Fe2Ir2O7 (Fd-3m)

This crystal was built from In2Ir2O7 (Fd-3m) by replacing In by Fe.

Our DFT code relaxed the cell in PBEsol, with our DFT code's soft PAW datasets, plane waves to 420 eV, Gaussian smearing of 0.1 eV. A copy was also relaxed with the machine-learned potential PET-OMat-S and r2SCAN (our DFT code).

Computing times, on virtual CPUs of a shared AMD EPYC server
Method | k-points | One run
PBEsol (our DFT code) | 6×6×6 | 66 s on 1 CPU
r2SCAN (our DFT code) | 6×6×6 | 84 s on 1 CPU
HSE06 (VASP) | 3×3×3 | not given
PET-OMat-S | n/a | under 1 s on 1 CPU
PBEsol+DMFT (w2dynamics) | 6×6×6 | not given
One run is the wall time to compute the 22-atom cell from scratch, at fixed geometry with those k-points, plus any analysis of its bands, orbitals and charges, which differs between methods. DMFT's k-points and times are for primitive cells, which can have fewer atoms, and one run covers its bands and all the iterations of its loop.

PBEsol often misses the gap of magnetic compounds like this one. The density of states is a broadened average over interpolated bands, and can be 20% or more from the value at the Fermi level itself. Bulk Fe2Ir2O7 was computed with parallel spins. At its relaxed geometry under PBEsol, the lower of two antiparallel starts ends about 25 meV per magnetic atom lower, so the moment, gap and stability given are not the ground state's.

Formation energy (eV/atom): PBEsol gives −0.850, r2SCAN gives −1.060
Spin moment per atom (μB): PBEsol gives 0.67, r2SCAN gives 0.73
Volume per atom (Å³): PBEsol gives 10.29, PET-OMat-S gives 10.72, r2SCAN gives 10.41
Bulk modulus (GPa): PBEsol gives 190, PET-OMat-S gives 191, r2SCAN gives 215
Density of states within 0.4 eV of E_F (states/eV per atom): PBEsol gives 0.84, r2SCAN gives 0.48
Shear modulus (GPa): PBEsol gives 78, PET-OMat-S gives 85, r2SCAN gives 81

It has no band gap in PBEsol, and the states at the Fermi level are mainly Fe d and Ir d. The hybrid HSE06 in our DFT code has no result, as its electronic state failed the program's own checks. Dynamical mean-field theory (PBEsol+DMFT in w2dynamics; U = 7.2 eV and J = 0.82 eV on Fe d; a static U of 8 eV on O p) describes the paramagnet at 600 K. Such results depend on U and J, and some true Mott insulators stay metals. The paramagnet is a metal whose carriers scatter off the localised d electrons of Fe, so no mass enhancement is given. It has unscreened d moments of up to 4.8 μB.

At 0 K, PBEsol finds it unstable in this magnetic order.

The crystal is cubic, Fd-3m (No. 227, origin choice 1), with a = 9.675 Å. Its sites are O 8a (0, 0, 0), 48f (0, 0, 0.278); Fe 16c (0.125, 0.125, 0.125); Ir 16d (0.125, 0.125, 0.625).